Relaxed structures: TiVC2

In TiVC2, every C atom was replaced by B, Si or Ge. Each began in the structure of TiVC2, and the atoms and the lattice relaxed within its symmetry.

TiVB2 (P4/mmm), relaxed in r2SCAN (our DFT code):
{"group": "P4/mmm", "cell": {"a": 3.107, "c": 4.386}, "sites": [["B", "1b", 0, 0, 0.5], ["B", "1c", 0.5, 0.5, 0], ["Ti", "1d", 0.5, 0.5, 0.5], ["V", "1a", 0, 0, 0]]}

TiVB2 (P4/mmm), relaxed in LDA (CP2K):
{"group": "P4/mmm", "cell": {"a": 3.058, "c": 4.317}, "sites": [["B", "1b", 0, 0, 0.5], ["B", "1c", 0.5, 0.5, 0], ["Ti", "1d", 0.5, 0.5, 0.5], ["V", "1a", 0, 0, 0]]}

TiVSi2 (P4/mmm), unstable to distortion according to a learned potential, relaxed in r2SCAN (our DFT code):
{"group": "P4/mmm", "cell": {"a": 3.523, "c": 4.963}, "sites": [["Si", "1b", 0, 0, 0.5], ["Si", "1c", 0.5, 0.5, 0], ["Ti", "1d", 0.5, 0.5, 0.5], ["V", "1a", 0, 0, 0]]}

TiVSi2 (P4/mmm), unstable to distortion according to a learned potential, relaxed in LDA (CP2K):
{"group": "P4/mmm", "cell": {"a": 3.459, "c": 4.884}, "sites": [["Si", "1b", 0, 0, 0.5], ["Si", "1c", 0.5, 0.5, 0], ["Ti", "1d", 0.5, 0.5, 0.5], ["V", "1a", 0, 0, 0]]}

TiVGe2 (P4/mmm), relaxed in r2SCAN (our DFT code):
{"group": "P4/mmm", "cell": {"a": 3.596, "c": 5.072}, "sites": [["Ge", "1b", 0, 0, 0.5], ["Ge", "1c", 0.5, 0.5, 0], ["Ti", "1d", 0.5, 0.5, 0.5], ["V", "1a", 0, 0, 0]]}

TiVGe2 (P4/mmm), relaxed in LDA (CP2K):
{"group": "P4/mmm", "cell": {"a": 3.527, "c": 4.981}, "sites": [["Ge", "1b", 0, 0, 0.5], ["Ge", "1c", 0.5, 0.5, 0], ["Ti", "1d", 0.5, 0.5, 0.5], ["V", "1a", 0, 0, 0]]}

TiVB2 (P4/mmm), held on the lattice of TiVC2, relaxed in PBEsol (our DFT code):
{"group": "P4/mmm", "cell": {"a": 2.975, "c": 4.192}, "sites": [["B", "1b", 0, 0, 0.5], ["B", "1c", 0.5, 0.5, 0], ["Ti", "1d", 0.5, 0.5, 0.5], ["V", "1a", 0, 0, 0]]}

TiVB2 (P4/mmm), held on the lattice of TiVC2, relaxed in r2SCAN (our DFT code):
{"group": "P4/mmm", "cell": {"a": 2.997, "c": 4.22}, "sites": [["B", "1b", 0, 0, 0.5], ["B", "1c", 0.5, 0.5, 0], ["Ti", "1d", 0.5, 0.5, 0.5], ["V", "1a", 0, 0, 0]]}

TiVB2 (P4/mmm), held on the lattice of TiVC2, relaxed in LDA (CP2K):
{"group": "P4/mmm", "cell": {"a": 2.952, "c": 4.159}, "sites": [["B", "1b", 0, 0, 0.5], ["B", "1c", 0.5, 0.5, 0], ["Ti", "1d", 0.5, 0.5, 0.5], ["V", "1a", 0, 0, 0]]}
